Crystal record: LaRu2GeN (Cmcm)

The starting structure is a calculated one from the Alexandria database (agm005007354).

The geometry is from r2SCAN (our DFT code, 500 eV cutoff) under symmetry constraints. Single-point runs followed with the hybrid HSE06 (our DFT code). Values from PBEsol (our DFT code) and the machine-learned potential PET-MAD-S 1.6 follow a separate relaxation.

Computing times, on virtual CPUs of a shared AMD EPYC server
Method | k-points | One run
r2SCAN (our DFT code) | 9×9×5 | 1.7 min on 1 CPU
r2SCAN (VASP) | 9×9×5 | not given
PBEsol (our DFT code) | 9×9×5 | 61 s on 1 CPU
r2SCAN+SOC (our DFT code) | 9×9×5 | 2.6 min on 2 CPUs
HSE06 (our DFT code) | 9×9×5 | 2 min on 12 CPUs
HSEsol (our DFT code) | 9×9×5 | 1.8 min on 12 CPUs
PET-MAD-S 1.6 | n/a | under 1 s on 1 CPU
One run is the wall time to compute the 10-atom cell from scratch, at fixed geometry with those k-points, plus any analysis of its bands, orbitals and charges, which differs between methods.

HSE06 tends to make a metal's bands too wide and its moments too large, so a GGA is often nearer to measurement. The density of states is a broadened average over interpolated bands, and can be 20% or more from the value at the Fermi level itself.

Property | r2SCAN | HSE06 | PBEsol | PET-MAD-S 1.6
Formation energy (eV/atom) | −0.713 | n/a | −0.690 | −0.696
Volume per atom (Å³) | 16.29 | n/a | 15.93 | 16.12
Bulk modulus (GPa) | n/a | n/a | 178 | 154
Density of states at E_F (states/eV per atom) | 0.45 | 0.35 | 0.47 | n/a
Shear modulus (GPa) | n/a | n/a | 71 | 59
Debye temperature from elasticity (K) | n/a | n/a | 374 | 342
Highest phonon at Γ (cm⁻¹) | n/a | n/a | 821 | 737

It has no band gap in r2SCAN, and the states at the Fermi level are mainly Ru d. It has none in HSE06 or HSEsol either.

At 0 K, PBEsol finds no imaginary vibration at the zone centre.

The crystal is orthorhombic (Cmcm). Its primitive cell in extended XYZ format, in Å:
10
Lattice="1.9791 -5.6602 0 1.9791 5.6602 0 0 0 7.2695" pbc="T T T"
N 0 0 0
N 0 0 3.635
Ge 1.979 2.586 1.817
Ge 1.979 -2.586 5.452
Ru 1.979 -3.831 0.401
Ru 1.979 3.831 6.869
Ru 1.979 3.831 4.035
Ru 1.979 -3.831 3.234
La 1.979 -0.562 1.817
La 1.979 0.562 5.452